Relaxed structures: ScTe

A uniaxial stress strained ScTe along [11-20]. Positive strain is tensile. The atoms and the rest of the lattice relaxed, so that the only stress is the imposed one.

ScTe (P63/mmc), -1.5% uniaxial strain along [11-20], relaxed in r2SCAN (VASP):
{"group": "Cmcm", "cell": {"a": 4.074, "b": 7.192, "c": 13.849}, "sites": [["Sc", "8f", 0, 0.331, 0.6199], ["Te", "4a", 0, 0, 0], ["Te", "4c", 0, 0.3373, 0.25]]}

ScTe (P63/mmc), -1.5% uniaxial strain along [11-20], relaxed in PBEsol (VASP):
{"group": "Cmcm", "cell": {"a": 4.003, "b": 7.067, "c": 13.739}, "sites": [["Sc", "8f", 0, 0.3308, 0.6193], ["Te", "4a", 0, 0, 0], ["Te", "4c", 0, 0.3378, 0.25]]}

ScTe (P63/mmc), +1.5% uniaxial strain along [11-20], relaxed in r2SCAN (VASP):
{"group": "Cmcm", "cell": {"a": 4.198, "b": 7.136, "c": 13.687}, "sites": [["Sc", "8f", 0, 0.3356, 0.1195], ["Te", "4a", 0, 0, 0], ["Te", "4c", 0, 0.3295, 0.75]]}

ScTe (P63/mmc), +1.5% uniaxial strain along [11-20], relaxed in PBEsol (VASP):
{"group": "Cmcm", "cell": {"a": 4.125, "b": 7.011, "c": 13.565}, "sites": [["Sc", "8f", 0, 0.3358, 0.1188], ["Te", "4a", 0, 0, 0], ["Te", "4c", 0, 0.3289, 0.75]]}

ScTe (P63/mmc), +3% uniaxial strain along [11-20], relaxed in r2SCAN (VASP):
{"group": "Cmcm", "cell": {"a": 4.26, "b": 7.111, "c": 13.608}, "sites": [["Sc", "8f", 0, 0.3378, 0.1191], ["Te", "4a", 0, 0, 0], ["Te", "4c", 0, 0.3259, 0.75]]}

ScTe (P63/mmc), +3% uniaxial strain along [11-20], relaxed in PBEsol (VASP):
{"group": "Cmcm", "cell": {"a": 4.186, "b": 6.986, "c": 13.477}, "sites": [["Sc", "8f", 0, 0.3383, 0.1184], ["Te", "4a", 0, 0, 0], ["Te", "4c", 0, 0.3247, 0.75]]}

ScTe (P63/mmc), +3% uniaxial strain along [11-20], other dimensions held, relaxed in r2SCAN (VASP):
{"group": "Cmcm", "cell": {"a": 4.26, "b": 7.163, "c": 13.768}, "sites": [["Sc", "8f", 0, 0.3368, 0.1195], ["Te", "4a", 0, 0, 0], ["Te", "4c", 0, 0.3276, 0.75]]}

ScTe (P63/mmc), +3% uniaxial strain along [11-20], other dimensions held, relaxed in PBEsol (VASP):
{"group": "Cmcm", "cell": {"a": 4.186, "b": 7.039, "c": 13.652}, "sites": [["Sc", "8f", 0, 0.3371, 0.1187], ["Te", "4a", 0, 0, 0], ["Te", "4c", 0, 0.3268, 0.75]]}
